Relaxed structures: SrPdGa2

Films of SrPdGa2 were cut with (10-10) or (11-20) faces. Each has the bulk's composition, and bare surfaces. Indices refer to the conventional cell of the ordered crystal (R-3m). The in-plane lattice was held at the bulk's, and all atoms relaxed.

SrPdGa2 (R-3m), relaxed in PBEsol (GPAW):
{"group": "R-3m", "cell": {"a": 4.305, "c": 16.486}, "sites": [["Ga", "6c", 0, 0, 0.2041], ["Pd", "3b", 0, 0, 0.5], ["Sr", "3a", 0, 0, 0]]}

The (10-10) surface of SrPdGa2 (R-3m), 9.9 Å film, relaxed in PBEsol (GPAW):
32
Lattice="16.4863 0 0 0 4.3055 0 0 0 21.7002" pbc="T T F"
Sr 11.647 0 6.649
Pd 14.068 2.153 6.598
Ga 2.65 2.153 6.697
Sr 5.849 2.153 6.897
Ga 8.219 0 7.402
Ga 14.588 0 7.673
Pd 3.062 0 7.81
Ga 9.87 2.153 8.062
Ga 12.885 2.153 8.786
Sr 0.061 2.153 8.983
Ga 3.449 2.153 9.227
Pd 7.696 2.153 9.306
Ga 8.929 0 9.921
Pd 13.558 0 10.022
Ga 2.161 0 10.327
Sr 5.528 0 10.399
Sr 10.959 2.153 11.301
Ga 14.325 2.153 11.374
Pd 2.928 2.153 11.678
Ga 7.557 2.153 11.779
Pd 8.79 0 12.395
Ga 13.037 0 12.473
Sr 16.425 0 12.717
Ga 3.601 0 12.915
Ga 6.616 0 13.638
Pd 13.425 2.153 13.89
Ga 1.898 2.153 14.027
Ga 8.267 2.153 14.298
Sr 10.637 0 14.803
Ga 13.836 0 15.003
Pd 2.418 0 15.102
Sr 4.839 2.153 15.051

The (11-20) surface of SrPdGa2 (R-3m), 10.8 Å film, relaxed in PBEsol (GPAW):
20
Lattice="7.4105 0.0002 0 -2.4077 5.5301 0 0 0 21.6109" pbc="T T F"
Ga 4.864 0.627 6.438
Sr 2.501 2.765 6.369
Ga 0.139 4.903 6.438
Pd -1.204 2.765 6.657
Sr 0 0 8.495
Pd 3.705 0 8.742
Ga 4.848 2.272 8.681
Ga 0.155 3.258 8.681
Ga 5.092 0.484 10.805
Pd -1.204 2.765 10.805
Sr 2.501 2.765 10.805
Ga -0.089 5.047 10.805
Pd 3.705 0 12.869
Ga 4.848 2.272 12.93
Ga 0.155 3.258 12.93
Sr 0 0 13.116
Pd -1.204 2.765 14.954
Ga 4.864 0.627 15.173
Sr 2.501 2.765 15.242
Ga 0.139 4.903 15.173
